Relaxed structures: Si6C5Ge

In Si6C5Ge, one Ge atom in 4 was replaced by As, Sb or Bi. All runs used one cell of 48 atoms, in which the atoms and the lattice relaxed.

Si6C5Ge (P1), relaxed in PBEsol:
48
Lattice="-7.0812 4.688 -0.0035 -5.5933 -1.5623 -6.3166 -1.4888 -6.2524 6.315" pbc="T T T"
Si -9.757 1.563 -5.616
Ge -8.146 0 -5.26
Si -4.936 -1.562 -4.431
C -10.951 1.563 -4.147
Si -7.371 -3.126 -3.175
Si -7.37 0 -3.176
C -6.31 -4.689 -3.067
C -6.31 -1.563 -3.068
C -6.31 1.563 -3.068
Si -10.042 -1.563 -2.368
Si -10.041 1.563 -2.369
C -8.93 -3.126 -2.102
C -8.929 0 -2.103
C -8.929 3.125 -2.103
Si -5.517 -4.689 -1.365
Si -5.517 -1.563 -1.365
Si -5.517 1.563 -1.366
C -4.477 -3.126 -1.155
C -11.559 -1.564 -1.158
C -4.477 0 -1.156
Si -7.964 -6.252 -0.441
Si -7.964 -3.126 -0.441
Si -7.964 0 -0.442
Si -7.964 3.125 -0.442
C -6.929 -4.689 -0.055
C -14.01 -3.127 -0.058
C -6.928 -1.563 -0.056
C -6.928 1.562 -0.056
Si -4.164 -3.126 0.701
Si -11.245 -1.564 0.698
Si -4.164 -0.001 0.701
Ge -9.635 -3.127 1.055
Ge -2.553 -1.563 1.057
Ge -9.635 -0.001 1.054
Si -6.425 -4.689 1.883
Si -6.425 -1.563 1.883
Si -6.424 1.562 1.882
C -5.358 -6.252 2.172
C -5.358 -3.126 2.171
C -5.358 -0.001 2.171
Si -8.859 -3.127 3.139
Si -8.859 -0.001 3.139
C -7.799 -1.564 3.246
Si -4.449 -6.252 3.949
Si -4.449 -3.126 3.949
C -3.337 -4.689 4.215
Si -7.005 -1.564 4.949
C -5.966 -3.127 5.159

As substituting for Ge in Si6C5Ge (P1), 1 in 4, relaxed in PBEsol:
48
Lattice="-7.0689 4.6904 0.0012 -5.5799 -1.5638 -6.3077 -1.4887 -6.253 6.3077" pbc="T T T"
Si -9.709 1.454 -5.601
Ge -8.107 -0.105 -5.248
Si -4.906 -1.565 -4.436
C -10.906 1.56 -4.143
Si -7.345 -3.126 -3.152
Si -7.351 -0.008 -3.163
C -6.289 -4.688 -3.054
C -6.286 -1.566 -3.07
C -6.306 1.567 -3.081
Si -10.029 -1.559 -2.36
Si -10.026 1.56 -2.366
C -8.92 -3.125 -2.081
C -8.915 -0.001 -2.099
C -8.914 3.126 -2.116
Si -5.518 -1.568 -1.367
Si -5.508 1.566 -1.366
Si -5.51 -4.684 -1.35
C -4.47 -3.121 -1.156
C -4.479 -0.006 -1.166
C -11.531 -1.561 -1.136
Si -7.931 3.127 -0.452
Si -7.942 -6.262 -0.445
Si -7.947 -3.125 -0.444
Si -7.947 0.008 -0.447
C -13.974 -3.129 -0.054
C -6.911 1.564 -0.056
C -6.94 -4.684 -0.04
C -6.941 -1.567 -0.042
Si -4.193 -3.089 0.698
Si -11.197 -1.458 0.709
Si -4.203 -0.035 0.691
As -9.675 -3.128 1.047
Ge -2.532 -1.558 1.058
Ge -9.594 0.101 1.066
Si -6.411 -4.69 1.88
Si -6.427 -1.562 1.891
Si -6.412 1.565 1.883
C -5.329 -6.251 2.162
C -5.358 -3.12 2.181
C -5.359 -0.006 2.181
Si -8.838 -3.126 3.149
C -7.797 -1.567 3.243
Si -8.84 0.007 3.154
Si -4.447 -6.251 3.94
Si -4.445 -3.129 3.947
C -3.337 -4.69 4.211
Si -6.987 -1.566 4.958
C -5.942 -3.128 5.167

Sb substituting for Ge in Si6C5Ge (P1), 1 in 4, relaxed in PBEsol:
48
Lattice="-7.1042 4.6895 0.003 -5.607 -1.5649 -6.3486 -1.4985 -6.2528 6.3499" pbc="T T T"
Si -9.853 1.353 -5.654
Ge -8.126 -0.085 -5.277
Si -4.936 -1.563 -4.459
C -10.989 1.546 -4.153
Si -7.385 -3.124 -3.2
Si -7.388 -0.009 -3.178
C -6.337 -4.691 -3.083
C -6.316 -1.566 -3.088
C -6.336 1.556 -3.077
Si -10.075 -1.562 -2.38
Si -10.075 1.558 -2.373
C -8.955 -3.127 -2.125
C -8.955 -0.004 -2.111
C -8.964 3.127 -2.093
Si -5.537 -4.682 -1.387
Si -5.524 -1.564 -1.381
Si -5.538 1.552 -1.373
C -4.486 -3.127 -1.167
C -11.591 -1.549 -1.165
C -4.488 -0.003 -1.166
Si -7.976 -6.259 -0.451
Si -7.907 -3.125 -0.519
Si -7.975 0 -0.456
Si -7.981 3.127 -0.428
C -6.947 -4.696 -0.055
C -6.938 -1.558 -0.056
C -6.948 1.561 -0.051
C -14.043 -3.128 -0.045
Si -4.215 -3.132 0.699
Si -11.36 -1.339 0.693
Si -4.214 -0.012 0.699
Sb -9.735 -3.115 1.05
Ge -2.571 -1.57 1.059
Ge -9.612 0.078 1.08
Si -6.464 -4.682 1.908
Si -6.446 -1.562 1.906
Si -6.464 1.552 1.905
C -5.385 -6.237 2.197
C -5.383 -3.126 2.195
C -5.38 -0.003 2.194
Si -8.885 -0.001 3.185
Si -8.852 -3.122 3.273
C -7.813 -1.557 3.29
Si -4.471 -6.249 3.977
Si -4.468 -3.13 3.969
C -3.351 -4.691 4.241
Si -7.015 -1.561 5.003
C -5.985 -3.141 5.184

Bi substituting for Ge in Si6C5Ge (P1), 1 in 4, relaxed in PBEsol:
48
Lattice="-7.1375 4.6874 -0.0002 -5.6255 -1.5482 -6.3659 -1.4937 -6.2367 6.3711" pbc="T T T"
Si -9.846 1.461 -5.66
Ge -8.22 -0.084 -5.3
Si -4.946 -1.541 -4.475
C -11.023 1.572 -4.175
Si -7.408 -3.118 -3.242
Si -7.427 0 -3.214
C -6.334 -4.667 -3.095
C -6.345 -1.553 -3.119
C -6.368 1.551 -3.054
Si -10.103 -1.539 -2.388
Si -10.106 1.571 -2.388
C -8.97 -3.101 -2.149
C -8.979 0.011 -2.118
C -8.992 3.134 -2.085
Si -5.563 -4.661 -1.403
Si -5.534 -1.549 -1.408
Si -5.528 1.552 -1.365
C -4.5 -3.105 -1.21
C -11.618 -1.51 -1.164
C -4.48 -0.008 -1.152
Si -7.929 -3.107 -0.541
Si -7.952 0.01 -0.49
Si -8.037 -6.232 -0.431
Si -8.019 3.113 -0.41
C -7.006 -4.677 -0.072
C -6.935 -1.552 -0.077
C -6.934 1.569 -0.061
C -14.106 -3.095 -0.033
Si -4.404 -3.343 0.66
Si -11.525 -1.039 0.673
Si -4.153 -0.153 0.715
Bi -9.774 -2.87 1.066
Ge -2.604 -1.84 1.05
Ge -9.538 0.16 1.094
Si -6.521 -4.656 1.936
Si -6.471 -1.544 1.924
Si -6.459 1.551 1.903
C -5.402 -6.194 2.218
C -5.43 -3.102 2.239
C -5.372 -0.008 2.185
Si -8.902 0.011 3.226
Si -8.863 -3.108 3.321
C -7.827 -1.536 3.334
Si -4.473 -6.228 3.995
Si -4.481 -3.111 3.986
C -3.355 -4.674 4.251
Si -7.031 -1.535 5.044
C -5.994 -3.113 5.212
